Relaxed structures from a DFT study of Ce on Ga's site in Ga2O3 (C2/m)

They can include metastable forms and reference structures, such as a clean host or a free molecule. Learned potentials proposed many of the starting structures, and made any amorphous part.

A periodic cell (CeGa31O48, charge +1), relaxed in r2SCAN:
80
Lattice="7.5168 1.5199 -5.6385 -6.1282 7.5993 -0.0024 4.7396 7.5993 5.6432" pbc="T T T"
O 3.42 6.084 -5.31
Ga 5.241 3.103 -4.606
Ga 5.298 6.103 -4.614
O 7.124 3.311 -4.308
O 1.02 7.36 -4.299
Ga 2.151 5.946 -3.958
Ce 2.043 9.141 -3.953
O 5.142 1.524 -3.456
O 4.858 7.645 -3.465
O 4.863 4.609 -3.431
O 2.608 3.027 -2.231
O 2.576 6.086 -2.181
O 8.715 7.616 -2.192
O 2.572 12.152 -2.203
O 2.669 9.122 -1.992
Ga 5.423 4.569 -1.678
Ga -0.649 6.063 -1.683
Ga 5.385 7.604 -1.687
Ga 5.383 10.633 -1.676
Ga -0.676 9.125 -1.642
O 0.326 4.534 -1.373
O 6.417 6.096 -1.402
O 0.342 7.604 -1.408
O 6.402 9.118 -1.404
O 0.334 10.651 -1.427
O 6.408 12.142 -1.393
Ga 2.248 1.511 -1.131
Ga 2.23 4.54 -1.053
Ga 8.328 6.083 -1.062
Ga 8.318 9.118 -1.035
Ga 2.215 7.561 -0.927
Ga 2.205 10.682 -0.931
O 4.101 4.548 -0.352
O -1.992 6.064 -0.384
O -2.006 9.145 -0.369
O 4.066 13.657 -0.361
O 4.105 7.572 -0.317
O 10.245 9.12 -0.326
O 4.098 10.658 -0.313
O -3.971 7.595 0.169
O 2.039 3.039 0.343
O 8.152 7.606 0.337
O 2.034 6.062 0.374
O 2.023 9.125 0.422
O 8.142 10.614 0.362
O 2.02 12.171 0.364
Ga -2.151 7.599 0.981
Ga -2.221 10.633 1.05
Ga 3.866 15.144 1.031
Ga 3.924 6.057 1.062
Ga 3.91 9.114 1.072
Ga 3.925 12.149 1.073
O -0.324 4.659 1.397
O 5.815 6.055 1.375
O -0.289 7.635 1.365
O 5.806 9.086 1.375
O -0.317 10.629 1.367
O 5.828 12.098 1.387
Ga 6.802 7.571 1.617
Ga 0.736 3.202 1.668
Ga 0.713 6.14 1.688
Ga 0.699 9.143 1.716
Ga 6.803 10.584 1.66
Ga 0.678 12.145 1.655
O 3.547 4.546 2.22
O 3.536 7.582 2.207
O -2.648 9.082 2.18
O 3.561 10.629 2.232
O 3.516 13.65 2.218
O 1.242 15.201 3.345
O 1.169 12.138 3.414
O 1.183 9.116 3.471
Ga 4.02 7.59 3.963
Ga 4.041 10.621 4.003
Ga -2.087 12.164 3.996
O 5.052 9.093 4.286
O -1.075 13.69 4.273
Ga 0.872 13.677 4.5
Ga 0.794 10.645 4.591
O 2.674 10.663 5.276

A periodic cell (CeGa31O48, charge -1), relaxed in r2SCAN:
80
Lattice="7.5168 1.5199 -5.6385 -6.1282 7.5993 -0.0024 4.7396 7.5993 5.6432" pbc="T T T"
O 3.422 6.099 -5.32
Ga 5.24 3.111 -4.604
Ga 5.303 6.107 -4.613
O 7.087 3.352 -4.325
O 0.98 7.347 -4.314
Ga 2.152 5.991 -3.953
Ce 2.043 9.154 -3.927
O 5.081 1.534 -3.454
O 4.888 7.645 -3.467
O 4.84 4.621 -3.43
O 2.616 3.033 -2.224
O 2.594 6.093 -2.169
O 8.714 7.625 -2.192
O 2.592 12.161 -2.197
O 2.77 9.127 -1.937
Ga 5.433 4.564 -1.686
Ga -0.637 6.079 -1.688
Ga 5.379 7.606 -1.684
Ga -0.679 9.133 -1.653
Ga 5.378 10.636 -1.672
O 0.337 4.547 -1.373
O 6.422 6.097 -1.403
O 0.362 7.622 -1.425
O 6.404 9.121 -1.401
O 0.359 10.646 -1.449
O 6.406 12.152 -1.398
Ga 2.259 1.51 -1.119
Ga 8.331 6.086 -1.064
Ga 2.246 4.55 -1.049
Ga 8.319 9.127 -1.038
Ga 2.242 7.583 -0.932
Ga 2.238 10.674 -0.938
O -1.969 6.065 -0.385
O -1.988 9.161 -0.363
O 4.062 13.662 -0.358
O 4.123 4.553 -0.343
O 4.132 7.568 -0.284
O 10.228 9.131 -0.33
O 4.126 10.679 -0.278
O -3.94 7.6 0.153
O 2.047 3.052 0.337
O 8.148 7.607 0.331
O 2.043 6.077 0.375
O 2.032 9.133 0.441
O 8.137 10.632 0.351
O 2.026 12.167 0.36
Ga -2.155 7.603 0.978
Ga 3.866 15.156 1.037
Ga 3.931 6.068 1.071
Ga 3.919 9.125 1.085
Ga -2.217 10.642 1.051
Ga 3.934 12.164 1.082
O -0.318 4.66 1.4
O 5.823 6.064 1.384
O -0.285 7.639 1.359
O 5.815 9.103 1.386
O -0.31 10.64 1.36
O 5.837 12.12 1.404
Ga 6.809 7.584 1.62
Ga 0.734 3.187 1.669
Ga 0.717 6.14 1.685
Ga 0.698 9.149 1.715
Ga 6.816 10.607 1.666
Ga 0.691 12.153 1.656
O 3.555 4.556 2.224
O 3.543 7.594 2.221
O -2.622 9.094 2.18
O 3.568 10.641 2.245
O 3.492 13.654 2.224
O 1.251 15.208 3.342
O 1.171 12.151 3.416
O 1.178 9.13 3.47
Ga 4.023 7.602 3.981
Ga 4.047 10.632 4.017
Ga -2.091 12.177 4.005
O 5.063 9.103 4.281
O -1.067 13.699 4.263
Ga 0.879 13.692 4.515
Ga 0.791 10.661 4.592
O 2.667 10.681 5.273

A periodic cell (CeGa31O48, atomic moments summing to 0.9 μB), relaxed in r2SCAN:
80
Lattice="7.5168 1.5199 -5.6385 -6.1282 7.5993 -0.0024 4.7396 7.5993 5.6432" pbc="T T T"
O 3.415 6.094 -5.305
Ga 5.242 3.107 -4.602
Ga 5.299 6.1 -4.615
O 7.074 3.357 -4.336
O 0.961 7.303 -4.319
Ga 2.13 5.965 -3.954
Ce 2.039 9.134 -3.947
O 5.091 1.522 -3.459
O 4.882 7.64 -3.469
O 4.829 4.619 -3.427
O 2.611 3.022 -2.222
O 2.582 6.081 -2.174
O 8.704 7.617 -2.199
O 2.577 12.15 -2.209
O 2.745 9.119 -1.927
Ga 5.424 4.562 -1.688
Ga -0.642 6.063 -1.694
Ga 5.375 7.604 -1.687
Ga -0.669 9.124 -1.659
Ga 5.375 10.632 -1.672
O 0.332 4.532 -1.374
O 6.412 6.093 -1.408
O 0.347 7.604 -1.414
O 6.398 9.116 -1.399
O 0.34 10.649 -1.433
O 6.398 12.147 -1.385
Ga 2.264 1.496 -1.125
Ga 8.322 6.073 -1.077
Ga 2.236 4.54 -1.048
Ga 8.315 9.118 -1.038
Ga 2.233 7.58 -0.938
Ga 2.223 10.659 -0.947
O -1.971 6.046 -0.391
O -1.981 9.165 -0.372
O 4.046 13.645 -0.375
O 4.11 4.549 -0.35
O 4.126 7.556 -0.291
O 10.224 9.12 -0.34
O 4.117 10.671 -0.287
O -3.92 7.598 0.131
O 2.045 3.043 0.346
O 8.149 7.597 0.325
O 2.039 6.07 0.374
O 8.137 10.618 0.364
O 2.018 12.156 0.354
O 2.024 9.123 0.455
Ga -2.158 7.6 0.971
Ga -2.216 10.637 1.049
Ga 3.863 15.137 1.034
Ga 3.928 6.06 1.068
Ga 3.908 9.116 1.08
Ga 3.927 12.149 1.075
O -0.32 4.661 1.395
O 5.821 6.052 1.373
O -0.292 7.636 1.361
O 5.807 9.087 1.376
O -0.314 10.638 1.371
O 5.829 12.09 1.405
Ga 6.803 7.571 1.606
Ga 0.716 3.179 1.661
Ga 0.711 6.14 1.678
Ga 0.688 9.145 1.721
Ga 6.808 10.584 1.67
Ga 0.69 12.147 1.654
O 3.555 4.551 2.225
O 3.541 7.582 2.219
O -2.615 9.092 2.178
O 3.559 10.629 2.245
O 3.475 13.632 2.222
O 1.256 15.202 3.32
O 1.156 12.145 3.418
O 1.162 9.124 3.476
Ga 4.022 7.595 3.977
Ga 4.041 10.62 4.017
Ga -2.091 12.174 4.007
O 5.062 9.095 4.272
O -1.07 13.695 4.263
Ga 0.882 13.693 4.506
Ga 0.781 10.657 4.598
O 2.652 10.676 5.262

A periodic cell (CeGa31O48, charge +1), relaxed in r2SCAN:
80
Lattice="7.5168 1.5199 -5.6385 -6.1282 7.5993 -0.0024 4.7396 7.5993 5.6432" pbc="T T T"
O 3.424 6.078 -5.291
Ga 5.282 2.999 -4.617
Ga 5.324 5.964 -4.609
O 7.187 3.058 -4.282
O 1.048 7.566 -4.263
Ga 8.219 4.553 -3.981
Ga 2.082 6.066 -3.996
Ga 1.975 9.11 -3.991
O 4.928 1.493 -3.453
O 4.929 4.488 -3.441
O 4.875 7.318 -3.283
O 2.601 9.106 -2.256
O 2.561 3.048 -2.224
O 2.523 6.083 -2.219
O 8.736 7.57 -2.163
O 2.561 12.15 -2.212
Ga 5.445 4.521 -1.683
Ga -0.693 6.057 -1.694
Ga -0.708 9.123 -1.695
O 6.396 9.117 -1.586
Ga 5.456 7.515 -1.538
Ga 5.458 10.722 -1.543
O 0.295 4.544 -1.382
O 0.264 7.597 -1.353
O 0.322 10.611 -1.401
O 6.458 6.018 -1.33
O 6.452 12.223 -1.339
Ga 2.174 1.551 -1.066
Ga 2.209 4.566 -1.075
Ga 2.196 7.599 -1.071
Ga 8.331 9.115 -1.067
Ga 2.227 10.631 -1.075
Ga 8.349 6.046 -1.026
O 4.116 4.588 -0.373
O -2.042 5.958 -0.395
O 10.215 9.108 -0.351
O -2.047 9.245 -0.396
O 4.091 7.61 -0.328
O 4.1 10.643 -0.323
O 4.09 13.66 -0.347
O 2.032 3.053 0.342
O 2.079 6.06 0.311
O -4.237 7.603 0.303
O 8.141 7.607 0.334
O 2.081 9.14 0.295
O 8.131 10.618 0.323
O 2.037 12.141 0.352
Ga 3.943 6.117 1.035
Ga 3.94 9.128 1.049
Ga -2.191 10.758 1.015
Ga 3.898 15.177 1.025
Ga 3.902 12.154 1.063
Ce -2.161 7.598 1.247
O 5.853 9.112 1.312
O -0.281 4.578 1.398
O 5.838 6.104 1.392
O -0.006 7.601 1.405
O -0.28 10.631 1.381
O 5.81 12.15 1.38
Ga 0.7 12.175 1.649
Ga 0.869 6.007 1.695
Ga 6.86 7.608 1.69
Ga 0.865 9.199 1.678
Ga 6.824 10.643 1.658
O 3.541 4.629 2.196
O 3.522 7.621 2.198
O 3.524 10.627 2.207
O 3.517 13.674 2.198
O -2.637 9.4 2.347
O 1.176 12.158 3.419
O 1.209 9.14 3.462
O 1.198 15.209 3.46
Ga 4.016 7.608 3.968
Ga 4.025 10.639 3.972
Ga -2.115 12.183 3.966
O 5.026 9.123 4.221
O -1.11 13.692 4.249
Ga 0.829 10.658 4.595
Ga 0.789 13.657 4.566
O 2.704 10.61 5.29

A periodic cell (CeGa31O48, charge -1), relaxed in r2SCAN:
80
Lattice="7.5168 1.5199 -5.6385 -6.1282 7.5993 -0.0024 4.7396 7.5993 5.6432" pbc="T T T"
O 3.411 6.068 -5.301
Ga 5.272 2.994 -4.618
Ga 5.313 5.967 -4.608
O 7.176 3.058 -4.281
O 1.037 7.565 -4.268
Ga 8.219 4.553 -3.983
Ga 2.079 6.066 -4
Ga 1.977 9.109 -4.003
O 4.914 1.492 -3.453
O 4.913 4.474 -3.446
O 4.823 7.235 -3.248
O 2.614 9.108 -2.267
O 2.552 3.045 -2.228
O 2.503 6.076 -2.22
O 8.735 7.569 -2.172
O 2.541 12.155 -2.208
Ga 5.435 4.516 -1.691
Ga -0.716 6.061 -1.682
Ga -0.736 9.119 -1.684
O 6.385 9.116 -1.605
Ga 5.446 7.503 -1.54
Ga 5.449 10.732 -1.544
O 0.285 4.546 -1.388
O 0.265 7.599 -1.38
O 0.317 10.604 -1.41
O 6.454 6.008 -1.322
O 6.45 12.233 -1.334
Ga 2.182 1.54 -1.063
Ga 2.198 4.562 -1.078
Ga 2.189 7.6 -1.079
Ga 8.325 9.115 -1.08
Ga 2.223 10.629 -1.081
Ga 8.343 6.051 -1.03
O 4.109 4.592 -0.378
O -2.051 5.942 -0.388
O 10.213 9.105 -0.35
O -2.06 9.26 -0.389
O 4.083 7.611 -0.324
O 4.093 10.649 -0.317
O 4.085 13.662 -0.347
O 2.013 3.063 0.327
O 2.071 6.06 0.3
O -4.273 7.603 0.264
O 8.132 7.605 0.323
O 2.072 9.144 0.285
O 8.122 10.617 0.313
O 2.029 12.143 0.346
Ga 3.931 6.121 1.03
Ga 3.927 9.13 1.046
Ga -2.206 10.754 1.011
Ga 3.886 15.176 1.029
Ga 3.891 12.156 1.065
Ce -2.211 7.595 1.338
O 5.839 9.113 1.304
O -0.292 4.572 1.4
O 5.826 6.105 1.388
O 0.004 7.602 1.378
O -0.292 10.637 1.379
O 5.797 12.149 1.379
Ga 0.695 12.176 1.648
Ga 0.854 6.01 1.682
Ga 6.853 7.609 1.683
Ga 0.849 9.196 1.669
Ga 6.819 10.643 1.652
O 3.531 4.642 2.187
O 3.508 7.624 2.197
O 3.512 10.628 2.206
O 3.506 13.673 2.199
O -2.687 9.482 2.381
O 1.176 12.16 3.415
O 1.207 15.207 3.446
O 1.208 9.142 3.456
Ga 4.014 7.608 3.966
Ga 4.016 10.639 3.97
Ga -2.123 12.188 3.957
O 5.026 9.127 4.205
O -1.107 13.691 4.231
Ga 0.826 10.659 4.587
Ga 0.799 13.665 4.572
O 2.699 10.603 5.291

A periodic cell (CeGa31O48, atomic moments summing to 0.9 μB), relaxed in r2SCAN:
80
Lattice="7.5168 1.5199 -5.6385 -6.1282 7.5993 -0.0024 4.7396 7.5993 5.6432" pbc="T T T"
O 3.417 6.059 -5.294
Ga 5.288 2.992 -4.621
Ga 5.322 5.971 -4.6
O 7.193 3.055 -4.282
O 1.055 7.56 -4.277
Ga 8.228 4.548 -3.98
Ga 2.09 6.063 -3.993
Ga 1.991 9.106 -4.011
O 4.94 1.487 -3.46
O 4.933 4.467 -3.445
O 4.823 7.248 -3.263
O 2.602 9.1 -2.266
O 2.542 3.048 -2.233
O 2.496 6.074 -2.213
O 8.73 7.566 -2.16
O 2.536 12.155 -2.204
Ga 5.446 4.522 -1.689
Ga -0.711 6.059 -1.689
Ga -0.724 9.126 -1.691
Ga 5.443 7.506 -1.564
O 6.385 9.114 -1.583
Ga 5.445 10.722 -1.575
O 0.286 4.549 -1.385
O 0.257 7.599 -1.371
O 0.323 10.609 -1.403
O 6.456 6.017 -1.31
O 6.451 12.216 -1.328
Ga 2.181 1.539 -1.069
Ga 2.198 4.557 -1.071
Ga 2.188 7.596 -1.073
Ga 8.327 9.115 -1.074
Ga 2.226 10.627 -1.081
Ga 8.345 6.048 -1.022
O 4.116 4.587 -0.38
O -2.057 5.926 -0.412
O 10.221 9.108 -0.362
O -2.063 9.273 -0.417
O 4.093 13.657 -0.359
O 4.088 7.611 -0.331
O 4.102 10.646 -0.326
O 2.017 3.064 0.329
O 2.083 6.054 0.306
O -4.263 7.599 0.255
O 8.148 7.608 0.333
O 2.086 9.151 0.287
O 8.131 10.605 0.323
O 2.04 12.144 0.355
Ga 3.942 6.125 1.028
Ga 3.939 9.13 1.044
Ga -2.198 10.747 1.011
Ga 3.906 15.174 1.022
Ga 3.906 12.151 1.059
Ce -2.165 7.595 1.292
O 5.848 9.11 1.309
O -0.274 4.574 1.402
O 5.839 6.106 1.384
O 0.038 7.601 1.393
O -0.277 10.628 1.373
O 5.81 12.15 1.377
Ga 6.82 10.641 1.648
Ga 0.695 12.173 1.645
Ga 0.865 6.011 1.69
Ga 6.859 7.609 1.677
Ga 0.861 9.193 1.676
O 3.547 4.644 2.182
O 3.526 7.627 2.199
O 3.525 10.629 2.206
O 3.527 13.671 2.19
O -2.689 9.467 2.36
O 1.163 12.155 3.413
O 1.213 15.207 3.438
O 1.207 9.146 3.466
Ga 4.035 7.604 3.966
Ga 4.02 10.645 3.974
Ga -2.11 12.172 3.951
O 5.024 9.131 4.207
O -1.104 13.68 4.224
Ga 0.824 10.661 4.597
Ga 0.799 13.666 4.57
O 2.701 10.606 5.293

A periodic cell (CeGa63O96, charge +1), relaxed in r2SCAN:
160
Lattice="0 -12.1589 0 10.8679 0 5.6456 -2.7772 -6.0795 11.2817" pbc="T T T"
O -0.319 -10.61 1.379
O -0.286 -7.595 1.381
O -0.287 -4.564 1.38
O -0.321 -1.551 1.379
Ga 0.591 -12.161 1.673
Ga 0.713 -9.112 1.667
Ga 0.717 -6.079 1.666
Ga 0.712 -3.048 1.665
O 3.575 -7.555 2.212
O 3.573 -4.609 2.21
O 3.506 -10.383 2.353
O 3.501 -1.78 2.353
O 1.231 -12.162 3.405
O 1.168 -9.12 3.443
O 1.191 -6.081 3.439
O 1.165 -3.042 3.443
Ga 4.048 -7.583 3.983
Ga 4.05 -4.579 3.981
O 5.016 -12.161 4.089
Ga 4.067 -10.569 4.112
Ga 4.065 -1.594 4.109
O 5.078 -9.072 4.319
O 5.06 -6.082 4.279
O 5.077 -3.089 4.32
Ga 0.823 -13.679 4.59
Ga 6.956 -12.161 4.601
Ga 0.827 -10.643 4.588
Ga 6.974 -9.095 4.626
Ga 0.827 -7.601 4.594
Ga 6.965 -6.081 4.604
Ga 0.826 -4.562 4.594
Ga 6.973 -3.068 4.626
O 2.697 -13.677 5.33
O 8.837 -12.16 5.301
O 2.699 -10.64 5.331
O 8.84 -9.113 5.307
O 2.715 -7.604 5.288
O 8.842 -6.081 5.3
O 2.715 -4.554 5.286
O 8.84 -3.05 5.306
O 0.647 -12.159 5.984
O 6.76 -10.655 5.993
O 0.652 -9.124 5.994
O 6.789 -7.592 6.008
O 0.661 -6.08 5.994
O 6.789 -4.57 6.008
O 0.65 -3.036 5.995
O 6.76 -1.507 5.994
Ga 2.517 -12.159 6.718
Ga 8.648 -10.635 6.694
Ga 2.524 -9.117 6.704
Ga 8.676 -7.597 6.702
Ga 2.544 -6.08 6.676
Ga 8.676 -4.568 6.702
Ga 2.523 -3.042 6.702
Ga 8.646 -1.528 6.693
O -1.689 -13.674 7.006
O 4.446 -12.155 6.965
O -1.687 -10.639 7.004
O 4.438 -9.12 7.03
O -1.661 -7.589 7.026
O 4.442 -6.077 7.026
O -1.662 -4.565 7.026
O 4.437 -3.034 7.031
Ga -0.688 -15.187 7.292
Ga 5.438 -13.672 7.315
Ga -0.693 -12.157 7.292
Ga 5.439 -10.638 7.315
Ga -0.687 -9.125 7.29
Ga 5.443 -7.598 7.298
Ga -0.652 -6.076 7.318
Ga 5.444 -4.554 7.298
O 8.307 -12.161 7.848
O 2.168 -7.594 7.844
O 2.167 -4.565 7.843
O 2.165 -13.68 7.864
O 2.165 -10.638 7.865
O 8.289 -9.119 7.852
O 8.311 -6.082 7.855
O 8.29 -3.045 7.852
O -0.227 -15.179 9.066
O 5.932 -13.67 9.076
O -0.216 -12.159 9.065
O 5.932 -10.648 9.077
O -0.227 -9.139 9.064
O 5.913 -7.595 9.071
O -0.199 -6.079 9.104
O 5.913 -4.563 9.072
Ga 2.669 -13.679 9.625
Ga 8.77 -12.163 9.623
Ga 2.668 -10.645 9.627
Ga 8.803 -9.13 9.614
Ga 2.677 -7.621 9.6
Ga 8.801 -6.084 9.62
Ga 2.677 -4.543 9.598
Ga 8.802 -3.037 9.613
O 3.67 -15.191 9.912
O 9.791 -13.669 9.897
O 3.666 -12.161 9.896
O 9.794 -10.656 9.896
O 3.67 -9.131 9.914
O 9.79 -7.606 9.914
O 9.789 -4.56 9.914
O 3.626 -6.081 9.952
Ga -0.611 -16.686 10.205
Ga 5.586 -15.193 10.225
Ga -0.586 -13.667 10.224
Ga 5.568 -12.16 10.245
Ga -0.588 -10.651 10.223
Ga 5.586 -9.124 10.226
Ga -0.61 -7.633 10.204
Ga 5.57 -6.08 10.228
O 1.314 -16.603 10.888
O 7.473 -15.188 10.923
O 1.326 -13.658 10.924
O 7.448 -12.159 10.932
O 1.324 -10.664 10.925
O 7.474 -9.13 10.923
O 1.313 -7.718 10.888
O 7.466 -6.08 10.922
O -0.737 -15.19 11.632
O 5.397 -13.679 11.632
O -0.74 -12.159 11.624
O 5.397 -10.639 11.632
O -0.736 -9.13 11.632
O 5.447 -7.622 11.605
O -0.875 -6.08 11.602
O 5.447 -4.538 11.604
Ga 1.172 -15.093 12.31
Ga 7.277 -13.679 12.326
Ga 1.162 -12.162 12.315
Ga 7.277 -10.64 12.326
Ga 1.17 -9.228 12.31
Ga 7.319 -7.597 12.31
Ga 7.318 -4.562 12.31
Ce 1.198 -6.084 12.532
O 3.09 -15.215 12.681
O 3.076 -12.16 12.652
O 3.088 -9.102 12.682
O 3.337 -6.08 12.709
Ga 4.227 -16.65 12.985
Ga 4.078 -13.672 12.954
Ga 4.076 -10.645 12.953
Ga 4.228 -7.669 12.986
O 6.901 -15.208 13.474
O 6.912 -12.159 13.483
O 6.902 -9.111 13.473
O 6.905 -6.08 13.471
O 4.561 -13.674 14.725
O 4.56 -10.646 14.724
O 4.579 -16.698 14.77
O 4.581 -7.622 14.771
Ga 7.371 -6.084 15.25
Ga 7.367 -15.195 15.251
Ga 7.378 -12.163 15.258
Ga 7.366 -9.13 15.25
O 8.363 -16.714 15.529
O 8.377 -13.682 15.541
O 8.376 -10.642 15.54
O 8.363 -7.611 15.53

A periodic cell (CeGa31O48, charge +1), relaxed in HSE06:
80
Lattice="7.5168 1.5199 -5.6385 -6.1282 7.5993 -0.0024 4.7396 7.5993 5.6432" pbc="T T T"
O 3.427 6.075 -5.283
Ga 5.289 2.999 -4.615
Ga 5.331 5.963 -4.61
O 7.195 3.055 -4.282
O 1.056 7.563 -4.269
Ga 8.218 4.55 -3.981
Ga 2.082 6.065 -3.994
Ga 1.97 9.107 -3.991
O 4.952 1.493 -3.455
O 4.953 4.492 -3.441
O 4.902 7.346 -3.302
O 2.579 9.104 -2.254
O 2.54 3.051 -2.22
O 2.511 6.083 -2.214
O 8.711 7.575 -2.165
O 2.544 12.148 -2.21
Ga 5.451 4.525 -1.681
Ga -0.692 6.06 -1.696
Ga -0.704 9.123 -1.697
O 6.388 9.118 -1.569
Ga 5.453 10.713 -1.552
Ga 5.454 7.523 -1.547
O 0.287 4.55 -1.38
O 0.258 7.597 -1.352
O 0.313 10.613 -1.397
O 6.449 6.026 -1.332
O 6.44 12.214 -1.339
Ga 2.167 1.553 -1.069
Ga 2.201 4.567 -1.068
Ga 2.191 7.599 -1.069
Ga 8.329 9.115 -1.059
Ga 2.218 10.63 -1.072
Ga 8.344 6.049 -1.029
O 4.115 4.583 -0.378
O -2.044 5.975 -0.399
O 10.217 9.112 -0.359
O -2.047 9.227 -0.401
O 4.089 13.663 -0.359
O 4.091 7.606 -0.334
O 4.097 10.642 -0.331
O 2.033 3.051 0.349
O 2.081 6.063 0.325
O -4.221 7.6 0.321
O 8.144 7.608 0.345
O 2.08 9.138 0.308
O 8.136 10.618 0.336
O 2.04 12.146 0.356
Ga 3.951 6.121 1.039
Ga -2.188 10.758 1.011
Ga 3.902 15.176 1.025
Ga 3.944 9.128 1.052
Ga 3.91 12.155 1.061
Ce -2.164 7.597 1.231
O 5.855 9.114 1.322
O -0.271 4.574 1.393
O 5.848 6.102 1.389
O -0.029 7.6 1.408
O -0.273 10.629 1.376
O 5.82 12.149 1.378
Ga 0.698 12.172 1.646
Ga 0.855 6.012 1.692
Ga 6.853 7.61 1.686
Ga 0.852 9.191 1.68
Ga 6.823 10.642 1.658
O 3.569 4.627 2.194
O 3.546 7.622 2.203
O 3.546 10.631 2.207
O 3.541 13.672 2.195
O -2.612 9.371 2.327
O 1.154 12.156 3.419
O 1.187 9.137 3.464
O 1.174 15.21 3.459
Ga 4.028 7.609 3.971
Ga 4.029 10.643 3.972
Ga -2.105 12.182 3.967
O 5.019 9.128 4.231
O -1.113 13.69 4.251
Ga 0.818 10.655 4.595
Ga 0.783 13.656 4.562
O 2.7 10.616 5.282

A periodic cell (CeGa31O48, charge -1), relaxed in HSE06:
80
Lattice="7.5168 1.5199 -5.6385 -6.1282 7.5993 -0.0024 4.7396 7.5993 5.6432" pbc="T T T"
O 3.411 6.062 -5.294
Ga 5.283 2.994 -4.617
Ga 5.32 5.971 -4.613
O 7.188 3.053 -4.284
O 1.05 7.563 -4.276
Ga 8.219 4.548 -3.982
Ga 2.08 6.064 -3.996
Ga 1.981 9.106 -4.009
O 4.943 1.491 -3.459
O 4.946 4.477 -3.447
O 4.846 7.255 -3.264
O 2.586 9.104 -2.262
O 2.529 3.05 -2.226
O 2.49 6.074 -2.214
O 8.708 7.571 -2.173
O 2.522 12.152 -2.205
Ga 5.442 4.519 -1.688
Ga -0.723 6.066 -1.68
Ga -0.735 9.118 -1.685
O 6.373 9.118 -1.598
Ga 5.435 10.727 -1.553
Ga 5.437 7.509 -1.547
O 0.275 4.555 -1.385
O 0.254 7.598 -1.376
O 0.306 10.605 -1.404
O 6.444 6.018 -1.318
O 6.437 12.22 -1.331
Ga 2.178 1.541 -1.066
Ga 2.188 4.563 -1.07
Ga 2.179 7.597 -1.078
Ga 8.324 9.116 -1.074
Ga 2.211 10.627 -1.079
Ga 8.338 6.052 -1.031
O 4.109 4.588 -0.384
O -2.06 5.962 -0.391
O 10.217 9.11 -0.362
O -2.063 9.239 -0.396
O 4.087 13.662 -0.362
O 4.08 7.607 -0.324
O 4.088 10.648 -0.32
O 2.014 3.064 0.335
O 2.072 6.061 0.314
O -4.251 7.601 0.274
O 8.139 7.607 0.333
O 2.074 9.144 0.297
O 8.128 10.614 0.327
O 2.033 12.148 0.354
Ga 3.937 6.122 1.034
Ga -2.199 10.748 1.002
Ga 3.896 15.175 1.027
Ga 3.93 9.13 1.052
Ga 3.9 12.157 1.063
Ce -2.211 7.595 1.346
O 5.843 9.116 1.31
O -0.281 4.568 1.397
O 5.836 6.104 1.383
O -0.022 7.6 1.383
O -0.281 10.633 1.373
O 5.808 12.149 1.378
Ga 0.692 12.173 1.645
Ga 0.839 6.017 1.68
Ga 6.847 7.611 1.675
Ga 0.837 9.185 1.668
Ga 6.818 10.642 1.653
O 3.562 4.637 2.184
O 3.534 7.625 2.202
O 3.537 10.633 2.208
O 3.535 13.672 2.194
O -2.666 9.463 2.362
O 1.151 12.157 3.415
O 1.185 15.21 3.437
O 1.183 9.144 3.457
Ga 4.03 7.609 3.969
Ga 4.022 10.645 3.973
Ga -2.111 12.184 3.955
O 5.019 9.132 4.215
O -1.111 13.688 4.232
Ga 0.815 10.659 4.592
Ga 0.795 13.668 4.567
O 2.696 10.609 5.284

A periodic cell (CeGa31O48, net moment 1 μB), relaxed in HSE06:
80
Lattice="7.5168 1.5199 -5.6385 -6.1282 7.5993 -0.0024 4.7396 7.5993 5.6432" pbc="T T T"
O 3.413 6.052 -5.288
Ga 5.296 2.99 -4.62
Ga 5.323 5.969 -4.599
O 7.201 3.053 -4.283
O 1.059 7.558 -4.277
Ga 8.224 4.549 -3.981
Ga 2.086 6.061 -3.992
Ga 1.986 9.103 -4.018
O 4.963 1.486 -3.462
O 4.957 4.463 -3.445
O 4.832 7.234 -3.26
O 2.572 9.098 -2.266
O 2.52 3.05 -2.232
O 2.475 6.074 -2.21
O 8.714 7.567 -2.158
O 2.516 12.154 -2.203
Ga 5.453 4.526 -1.687
Ga -0.711 6.055 -1.688
Ga -0.72 9.13 -1.691
Ga 5.441 7.506 -1.57
O 6.374 9.116 -1.565
Ga 5.442 10.727 -1.579
O 0.281 4.548 -1.385
O 0.245 7.598 -1.366
O 0.318 10.612 -1.401
O 6.452 6.021 -1.306
O 6.446 12.215 -1.322
Ga 2.176 1.54 -1.067
Ga 2.194 4.558 -1.067
Ga 2.179 7.596 -1.071
Ga 8.324 9.117 -1.072
Ga 2.221 10.627 -1.082
Ga 8.342 6.049 -1.025
O 4.118 4.584 -0.385
O -2.064 5.911 -0.431
O 10.222 9.108 -0.368
O -2.067 9.286 -0.436
O 4.093 13.659 -0.367
O 4.087 7.609 -0.337
O 4.101 10.648 -0.333
O 2.015 3.068 0.336
O 2.09 6.052 0.315
O -4.276 7.596 0.251
O 8.15 7.61 0.342
O 2.091 9.154 0.295
O 8.136 10.604 0.333
O 2.042 12.148 0.362
Ga 3.951 6.126 1.026
Ga 3.944 9.131 1.041
Ga -2.197 10.747 1.011
Ga 3.908 15.172 1.023
Ga 3.911 12.152 1.056
Ce -2.158 7.594 1.28
O 5.853 9.113 1.313
O -0.266 4.575 1.399
O 5.848 6.105 1.38
O 0.06 7.601 1.403
O -0.267 10.625 1.372
O 5.817 12.147 1.376
Ga 6.82 10.641 1.649
Ga 0.692 12.171 1.642
Ga 0.867 6.013 1.691
Ga 6.853 7.61 1.675
Ga 0.864 9.189 1.679
O 3.573 4.648 2.182
O 3.55 7.628 2.197
O 3.546 10.631 2.204
O 3.549 13.669 2.189
O -2.681 9.481 2.365
O 1.14 12.154 3.411
O 1.189 15.209 3.434
O 1.193 9.149 3.47
Ga 4.039 7.605 3.967
Ga 4.024 10.644 3.973
Ga -2.102 12.171 3.951
O 5.018 9.132 4.211
O -1.112 13.681 4.226
Ga 0.82 10.662 4.599
Ga 0.793 13.666 4.567
O 2.701 10.605 5.287
